Relaxed structures: Pb2SnSTe2

Films of Pb2SnSTe2 with (11-20) faces were cut to different thicknesses. Each has the bulk's composition, and bare surfaces. Indices refer to the conventional cell of the ordered crystal (P-3m1). The in-plane lattice was held at the bulk's, and all atoms relaxed.

The (11-20) surface of Pb2SnSTe2 (P-3m1), 4.4 Å film, relaxed in r2SCAN:
12
Lattice="10.8859 0 0 0 7.7117 0 0 0 15.1958" pbc="T T F"
Te 9.051 1.203 6.544
Te 1.835 6.509 6.544
Pb 3.739 1.494 6.566
Pb 7.146 6.218 6.566
Sn 0 3.856 6.708
S 5.443 3.856 7.12
S 5.443 0 8.076
Sn 0 0 8.488
Pb 7.146 2.362 8.629
Pb 3.739 5.35 8.629
Te 1.835 2.653 8.652
Te 9.051 5.058 8.652

The (11-20) surface of Pb2SnSTe2 (P-3m1), 4.4 Å film, relaxed in PBEsol:
12
Lattice="10.7437 0 0 0 7.6115 0 0 0 15.1958" pbc="T T F"
Te 8.932 1.201 6.477
Te 1.812 6.411 6.477
Pb 3.671 1.462 6.61
Pb 7.072 6.149 6.61
Sn 0 3.806 6.775
S 5.372 3.806 7.079
S 5.372 0 8.116
Sn 0 0 8.421
Pb 7.072 2.344 8.585
Pb 3.671 5.268 8.585
Te 1.812 2.605 8.718
Te 8.932 5.006 8.718

The (11-20) surface of Pb2SnSTe2 (P-3m1), 6.6 Å film, relaxed in r2SCAN:
18
Lattice="10.8859 0 0 0 7.7117 0 0 0 17.3917" pbc="T T F"
Te 9.149 1.239 6.468
Sn 0 3.856 6.533
Te 1.737 6.473 6.468
Pb 4.01 1.496 6.653
Pb 6.876 6.216 6.653
S 5.443 3.856 6.778
Sn 0 0 8.696
S 5.443 0 8.696
Pb 7.334 2.455 8.696
Te 1.84 2.577 8.696
Te 9.046 5.135 8.696
Pb 3.552 5.256 8.696
S 5.443 3.856 10.614
Pb 4.01 1.496 10.739
Pb 6.876 6.216 10.739
Te 9.149 1.239 10.923
Sn 0 3.856 10.859
Te 1.737 6.473 10.923

The (11-20) surface of Pb2SnSTe2 (P-3m1), 6.6 Å film, relaxed in PBEsol:
18
Lattice="10.7437 0 0 0 7.6115 0 0 0 17.3917" pbc="T T F"
Te 9.005 1.2 6.502
Te 1.739 6.412 6.502
Sn 0 3.806 6.558
Pb 3.895 1.381 6.668
Pb 6.848 6.23 6.668
S 5.372 3.806 6.802
Sn 0 0 8.696
S 5.372 0 8.696
Te 1.802 2.541 8.696
Pb 7.139 2.487 8.696
Pb 3.604 5.124 8.696
Te 8.941 5.07 8.696
S 5.372 3.806 10.59
Pb 3.895 1.381 10.724
Pb 6.848 6.23 10.724
Sn 0 3.806 10.833
Te 9.005 1.2 10.889
Te 1.739 6.412 10.889

The (11-20) surface of Pb2SnSTe2 (P-3m1), 8.8 Å film, relaxed in r2SCAN:
24
Lattice="10.8859 0 0 0 7.7117 0 0 0 19.5875" pbc="T T F"
Te 9.002 1.255 6.329
Te 1.884 6.457 6.329
Pb 3.843 1.403 6.527
Sn 0 3.856 6.497
Pb 7.043 6.309 6.527
S 5.443 3.856 6.826
Sn 0 0 8.242
S 5.443 0 8.26
Pb 7.159 2.465 8.462
Te 1.802 2.621 8.476
Te 9.083 5.091 8.476
Pb 3.727 5.247 8.462
Te 9.083 1.235 11.111
Pb 3.727 1.391 11.126
Pb 7.159 6.32 11.126
Te 1.802 6.477 11.111
Sn 0 3.856 11.346
S 5.443 3.856 11.328
S 5.443 0 12.762
Sn 0 0 13.091
Pb 7.043 2.453 13.061
Pb 3.843 5.259 13.061
Te 1.884 2.601 13.258
Te 9.002 5.111 13.258

The (11-20) surface of Pb2SnSTe2 (P-3m1), 8.8 Å film, relaxed in PBEsol:
24
Lattice="10.7437 0 0 0 7.6115 0 0 0 19.5875" pbc="T T F"
Te 8.878 1.253 6.366
Te 1.865 6.359 6.366
Sn 0 3.806 6.626
Pb 3.784 1.342 6.704
Pb 6.96 6.27 6.704
S 5.372 3.806 6.782
Sn 0 0 8.29
S 5.372 0 8.493
Pb 7.041 2.476 8.487
Pb 3.703 5.136 8.487
Te 1.76 2.583 8.636
Te 8.983 5.028 8.636
Te 8.983 1.222 10.951
Te 1.76 6.389 10.951
Pb 3.703 1.33 11.1
S 5.372 3.806 11.094
Pb 7.041 6.282 11.1
Sn 0 3.806 11.298
S 5.372 0 12.806
Pb 6.96 2.464 12.884
Pb 3.784 5.147 12.884
Sn 0 0 12.961
Te 1.865 2.553 13.221
Te 8.878 5.058 13.221
